Relaxed structures: Ga2Se2Te

In Ga2Se2Te, every Ga atom was replaced by Al or Sb. Each began in the structure of Ga2Se2Te, and the atoms and the lattice relaxed within its symmetry.

Ga2Se2Te (R-3m), unstable to distortion according to a learned potential, relaxed in r2SCAN+D3(BJ) (our DFT code):
{"group": "R-3m", "cell": {"a": 3.774, "c": 28.577}, "sites": [["Ga", "6c", 0, 0, 0.4035], ["Se", "6c", 0, 0, 0.2208], ["Te", "3a", 0, 0, 0]]}

Ga2Se2Te (R-3m), unstable to distortion according to a learned potential, relaxed in PBE+D3 (CP2K):
{"group": "R-3m", "cell": {"a": 3.812, "c": 28.9}, "sites": [["Ga", "6c", 0, 0, 0.4037], ["Se", "6c", 0, 0, 0.22], ["Te", "3a", 0, 0, 0]]}

Al2Se2Te (R-3m), relaxed in PBE+D3(BJ) (our DFT code):
{"group": "R-3m", "cell": {"a": 3.747, "c": 28.068}, "sites": [["Al", "6c", 0, 0, 0.4029], ["Se", "6c", 0, 0, 0.221], ["Te", "3a", 0, 0, 0]]}

Al2Se2Te (R-3m), relaxed in PBE+D3 (CP2K):
{"group": "R-3m", "cell": {"a": 3.778, "c": 28.673}, "sites": [["Al", "6c", 0, 0, 0.4024], ["Se", "6c", 0, 0, 0.2223], ["Te", "3a", 0, 0, 0]]}

Sb2Se2Te (R-3m), relaxed in PBE+D3(BJ) (our DFT code):
{"group": "R-3m", "cell": {"a": 4.111, "c": 28.626}, "sites": [["Sb", "6c", 0, 0, 0.4049], ["Se", "6c", 0, 0, 0.2089], ["Te", "3a", 0, 0, 0]]}

Sb2Se2Te (R-3m), relaxed in PBE+D3 (CP2K):
{"group": "R-3m", "cell": {"a": 4.177, "c": 28.791}, "sites": [["Sb", "6c", 0, 0, 0.4049], ["Se", "6c", 0, 0, 0.2094], ["Te", "3a", 0, 0, 0]]}

Sb2Se2Te (R-3m), held on the lattice of Ga2Se2Te, relaxed in r2SCAN+D3(BJ) (our DFT code):
{"group": "R-3m", "cell": {"a": 3.774, "c": 28.578}, "sites": [["Sb", "6c", 0, 0, 0.4058], ["Se", "6c", 0, 0, 0.2043], ["Te", "3a", 0, 0, 0]]}

Sb2Se2Te (R-3m), held on the lattice of Ga2Se2Te, relaxed in PBE+D3(BJ) (our DFT code):
{"group": "R-3m", "cell": {"a": 3.78, "c": 28.05}, "sites": [["Sb", "6c", 0, 0, 0.4066], ["Se", "6c", 0, 0, 0.2021], ["Te", "3a", 0, 0, 0]]}

Sb2Se2Te (R-3m), held on the lattice of Ga2Se2Te, relaxed in PBE+D3 (CP2K):
{"group": "R-3m", "cell": {"a": 3.813, "c": 28.845}, "sites": [["Sb", "6c", 0, 0, 0.4065], ["Se", "6c", 0, 0, 0.2028], ["Te", "3a", 0, 0, 0]]}
